Relaxed structures: SnO

The amount of In in a sheet of SnO was varied, by putting it in place of one Sn atom in cells of 36, 16 and 8 atoms. In each cell the atoms and the in-plane lattice relaxed.

In substituting for Sn in a sheet of SnO, 5.56% In, relaxed in PBE:
36
Lattice="11.58 0 0 0 11.58 0 0 0 15.3179" pbc="T T F"
Sn 7.72 1.943 6.5
Sn 3.89 1.96 6.487
Sn 11.55 1.96 6.487
Sn 3.873 5.79 6.5
Sn 7.72 5.79 6.497
Sn 11.567 5.79 6.5
Sn 3.89 9.62 6.487
Sn 7.72 9.637 6.5
Sn 11.55 9.62 6.487
O 3.906 0 7.608
O 11.534 0 7.608
O 1.93 1.976 7.608
O 1.93 9.604 7.608
O 7.72 0 7.657
O 5.801 1.947 7.679
O 9.639 1.947 7.679
O 3.877 3.871 7.679
O 7.72 3.869 7.673
O 11.563 3.871 7.679
O 1.93 5.79 7.657
O 5.799 5.79 7.673
O 9.641 5.79 7.673
O 3.877 7.709 7.679
O 7.72 7.711 7.673
O 11.563 7.709 7.679
O 5.801 9.633 7.679
O 9.639 9.633 7.679
In 1.93 0 8.677
Sn 5.793 0 8.831
Sn 9.647 0 8.831
Sn 1.93 3.863 8.831
Sn 1.93 7.717 8.831
Sn 5.8 3.87 8.853
Sn 9.64 3.87 8.853
Sn 5.8 7.71 8.853
Sn 9.64 7.71 8.853

In substituting for Sn in a sheet of SnO, 5.56% In, relaxed in r2SCAN:
36
Lattice="11.3452 0 0 0 11.3452 0 0 0 15.3179" pbc="T T F"
Sn 3.811 1.92 6.486
Sn 7.563 1.902 6.507
Sn 11.316 1.92 6.486
Sn 3.793 5.673 6.507
Sn 7.563 5.673 6.501
Sn 11.334 5.673 6.507
Sn 3.811 9.426 6.486
Sn 7.563 9.443 6.507
Sn 11.316 9.426 6.486
O 3.828 0 7.603
O 11.299 0 7.603
O 1.891 1.937 7.603
O 1.891 9.409 7.603
O 7.563 0 7.664
O 5.683 1.907 7.679
O 9.444 1.907 7.679
O 3.798 3.792 7.679
O 7.563 3.79 7.673
O 11.329 3.792 7.679
O 1.891 5.673 7.664
O 5.681 5.673 7.673
O 9.446 5.673 7.673
O 3.798 7.553 7.679
O 7.563 7.555 7.673
O 11.329 7.553 7.679
O 5.683 9.438 7.679
O 9.444 9.438 7.679
In 1.891 0 8.672
Sn 5.671 0 8.828
Sn 9.456 0 8.828
Sn 1.891 3.78 8.828
Sn 1.891 7.565 8.828
Sn 5.681 3.79 8.85
Sn 9.446 3.79 8.85
Sn 5.681 7.555 8.85
Sn 9.446 7.555 8.85

In substituting for Sn in a sheet of SnO, 12.5% In, relaxed in PBE:
16
Lattice="7.7457 0 0 0 7.7457 0 0 0 15.3179" pbc="T T F"
Sn 3.901 1.964 6.506
Sn 7.718 1.964 6.506
Sn 3.901 5.782 6.506
Sn 7.718 5.782 6.506
O 3.917 0 7.621
O 7.702 0 7.621
O 1.936 1.98 7.621
O 1.936 5.765 7.621
O 5.809 1.957 7.698
O 3.894 3.873 7.698
O 7.725 3.873 7.698
O 5.809 5.788 7.698
In 1.936 0 8.688
Sn 5.809 0 8.838
Sn 1.936 3.873 8.838
Sn 5.809 3.873 8.88

In substituting for Sn in a sheet of SnO, 12.5% In, relaxed in r2SCAN:
16
Lattice="7.5871 0 0 0 7.5871 0 0 0 15.3179" pbc="T T F"
Sn 3.819 1.923 6.508
Sn 7.561 1.923 6.508
Sn 3.819 5.665 6.508
Sn 7.561 5.665 6.508
O 3.837 0 7.623
O 7.543 0 7.623
O 1.897 1.94 7.623
O 1.897 5.647 7.623
O 5.69 1.916 7.697
O 3.813 3.794 7.697
O 7.568 3.794 7.697
O 5.69 5.671 7.697
In 1.897 0 8.691
Sn 5.69 0 8.833
Sn 1.897 3.794 8.833
Sn 5.69 3.794 8.874

In substituting for Sn in a sheet of SnO, 25% In, relaxed in PBE:
8
Lattice="3.897 3.897 0 -3.897 3.897 0 0 0 15.3179" pbc="T T F"
Sn 0 1.949 6.526
Sn 0 5.846 6.526
O 1.949 1.972 7.661
O 0.024 3.897 7.661
O 3.873 3.897 7.661
O 1.949 5.822 7.661
In -1.949 3.897 8.734
Sn 1.949 3.897 8.843

In substituting for Sn in a sheet of SnO, 25% In, relaxed in r2SCAN:
8
Lattice="3.8162 3.8162 0 -3.8162 3.8162 0 0 0 15.3179" pbc="T T F"
Sn 0 1.908 6.527
Sn 0 5.724 6.527
O 1.908 1.932 7.662
O 0.024 3.816 7.662
O 3.792 3.816 7.662
O 1.908 5.7 7.662
In -1.908 3.816 8.735
Sn 1.908 3.816 8.836
